Monoclinic In8AlGaAs10 from first principles

In8AlGaAs10 was modelled from In4GaAs5 (R3m; itself made from InAs by substitution) by replacing 50% of the Ga by Al in an ordered pattern.

Method
We optimised the atoms and lattice with plane-wave PBEsol in VASP, keeping the symmetry. We then ran r2SCAN+rVV10 (VASP) on the result. For comparison we relaxed it with the machine-learned potential PET-MAD-S 1.6.

Computing times, on virtual CPUs of a shared server
Method | k-points | One run
PBEsol (VASP) | 5×3×1 | 5.4 min on 2 CPUs
r2SCAN+rVV10 (VASP) | 5×3×1 | 14 min on 8 CPUs
PBE0 (VASP) | 3×2×1 | 3.6 min on 16 CPUs
PET-MAD-S 1.6 | n/a | under 1 s on 1 CPU
One run is the wall time to compute the 20-atom cell from scratch, at fixed geometry with those k-points, plus any analysis of its bands, orbitals and charges, which differs between methods.

Structure
The crystal is monoclinic (Pm). Its primitive cell in POSCAR format:
In8AlGaAs10
1.0
-2.1333 3.695 0
6.3562 3.6698 -0.0108
-2.0966 -1.2105 -17.3585
Al Ga As In
1 1 10 8
Direct
0.5 0.0504 0.6496
0 0.5502 0.6499
0 0.9976 0.9952
0.5 0.4978 0.9952
0 0.3997 0.1995
0.5 0.8997 0.1995
0 0.8011 0.4038
0.5 0.3012 0.4038
0.5 0.7033 0.6092
0 0.2029 0.6093
0.5 0.0964 0.791
0 0.5965 0.7913
0 0.3493 0.048
0.5 0.8494 0.0481
0 0.7515 0.2526
0.5 0.2515 0.2525
0.5 0.653 0.4571
0 0.153 0.457
0 0.9481 0.8437
0.5 0.4476 0.8437

Properties
Band gap (eV): PBEsol gives 0.00, r2SCAN+rVV10 gives 0.20
Formation energy (eV/atom): PBEsol gives −0.209, PET-MAD-S 1.6 gives −0.393
Volume per atom (Å³): PBEsol gives 27.18, PET-MAD-S 1.6 gives 27.29
Bulk modulus (GPa): PET-MAD-S 1.6 gives 57

It has no band gap in PBEsol. The tight-binding model GFN1-xTB has no result, as it failed a test of convergence.

Stability
At 0 K, PET-MAD-S 1.6 finds no imaginary vibration in a supercell of 40 atoms.